Relaxed structures: Pd2Ag7

Films of Pd2Ag7 with (0001) faces were cut to different thicknesses. Each has the bulk's composition, and bare surfaces. Indices refer to the conventional cell of the ordered crystal (P-31m). On the cubic axes of the simpler crystal in which Pd and Ag aren't told apart, (0001) is of the type {111}. The in-plane lattice was held at the bulk's, and all atoms relaxed.

Pd2Ag7 (P-31m), relaxed in PBEsol:
{"group": "P-31m", "cell": {"a": 4.912, "c": 6.929}, "sites": [["Ag", "1a", 0, 0, 0], ["Ag", "6k", 0, 0.3348, 0.3308], ["Pd", "2c", "1/3", "2/3", 0]]}

The (0001) surface of Pd2Ag7 (P-31m), 6.9 Å film, relaxed in r2SCAN:
9
Lattice="4.9704 0 0 -2.4852 4.3045 0 0 0 17.584" pbc="T T F"
Ag 3.298 0 6.489
Ag 0.836 1.448 6.489
Ag -1.649 2.857 6.489
Ag 0 0 8.792
Pd 2.485 1.435 8.792
Pd 0 2.87 8.792
Ag 1.672 0 11.095
Ag -0.836 1.448 11.095
Ag 1.649 2.857 11.095

The (0001) surface of Pd2Ag7 (P-31m), 6.9 Å film, relaxed in PBEsol:
9
Lattice="4.9122 0 0 -2.4561 4.2541 0 0 0 17.584" pbc="T T F"
Ag 3.262 0 6.511
Ag 0.825 1.429 6.511
Ag -1.631 2.825 6.511
Ag 0 0 8.792
Pd 2.456 1.418 8.792
Pd 0 2.836 8.792
Ag 1.65 0 11.073
Ag -0.825 1.429 11.073
Ag 1.631 2.825 11.073

The (0001) surface of Pd2Ag7 (P-31m), 13.9 Å film, relaxed in r2SCAN:
18
Lattice="4.9704 0 0 -2.4852 4.3045 0 0 0 24.513" pbc="T T F"
Ag 3.296 0 6.462
Ag 0.837 1.45 6.462
Ag -1.648 2.855 6.462
Ag 0 0 8.757
Pd 2.485 1.435 8.763
Pd 0 2.87 8.763
Ag 1.663 0 11.069
Ag -0.832 1.441 11.069
Ag 1.654 2.864 11.069
Ag 3.307 0 13.444
Ag 0.832 1.441 13.444
Ag -1.654 2.864 13.444
Pd 2.485 1.435 15.75
Pd 0 2.87 15.75
Ag 0 0 15.756
Ag 1.674 0 18.051
Ag -0.837 1.45 18.051
Ag 1.648 2.855 18.051

The (0001) surface of Pd2Ag7 (P-31m), 13.9 Å film, relaxed in PBEsol:
18
Lattice="4.9122 0 0 -2.4561 4.2541 0 0 0 24.513" pbc="T T F"
Ag 3.26 0 6.519
Ag 0.826 1.43 6.519
Ag -1.63 2.824 6.519
Ag 0 0 8.794
Pd 2.456 1.418 8.798
Pd 0 2.836 8.798
Ag 1.644 0 11.084
Ag -0.822 1.423 11.084
Ag 1.634 2.831 11.084
Ag 3.269 0 13.429
Ag 0.822 1.423 13.429
Ag -1.634 2.831 13.429
Ag 0 0 15.718
Pd 2.456 1.418 15.715
Pd 0 2.836 15.715
Ag 1.652 0 17.993
Ag -0.826 1.43 17.993
Ag 1.63 2.824 17.993

The (0001) surface of Pd2Ag7 (P-31m), 20.8 Å film, relaxed in r2SCAN:
27
Lattice="4.9704 0 0 -2.4852 4.3045 0 0 0 31.4419" pbc="T T F"
Ag 3.296 0 6.416
Ag 0.837 1.45 6.416
Ag -1.648 2.854 6.416
Ag 0 0 8.717
Pd 2.485 1.435 8.72
Pd 0 2.87 8.72
Ag 1.666 0 11.029
Ag -0.833 1.443 11.029
Ag 1.652 2.862 11.029
Ag 3.306 0 13.408
Ag 0.832 1.441 13.408
Ag -1.653 2.863 13.408
Ag 0 0 15.721
Pd 2.485 1.435 15.721
Pd 0 2.87 15.721
Ag 1.664 0 18.034
Ag -0.832 1.441 18.034
Ag 1.653 2.863 18.034
Ag 3.304 0 20.412
Ag 0.833 1.443 20.412
Ag -1.652 2.862 20.412
Ag 0 0 22.725
Pd 2.485 1.435 22.722
Pd 0 2.87 22.722
Ag 1.674 0 25.026
Ag -0.837 1.45 25.026
Ag 1.648 2.854 25.026

The (0001) surface of Pd2Ag7 (P-31m), 20.8 Å film, relaxed in PBEsol:
27
Lattice="4.9122 0 0 -2.4561 4.2541 0 0 0 31.4419" pbc="T T F"
Ag 3.261 0 6.508
Ag 0.826 1.43 6.508
Ag -1.63 2.824 6.508
Ag 0 0 8.789
Pd 2.456 1.418 8.789
Pd 0 2.836 8.789
Ag 1.646 0 11.08
Ag -0.823 1.425 11.08
Ag 1.633 2.829 11.08
Ag 3.268 0 13.429
Ag 0.822 1.424 13.429
Ag -1.634 2.83 13.429
Ag 0 0 15.721
Pd 2.456 1.418 15.721
Pd 0 2.836 15.721
Ag 1.644 0 18.013
Ag -0.822 1.424 18.013
Ag 1.634 2.83 18.013
Ag 3.266 0 20.362
Ag 0.823 1.425 20.362
Ag -1.633 2.829 20.362
Ag 0 0 22.653
Pd 2.456 1.418 22.653
Pd 0 2.836 22.653
Ag 1.652 0 24.934
Ag -0.826 1.43 24.934
Ag 1.63 2.824 24.934
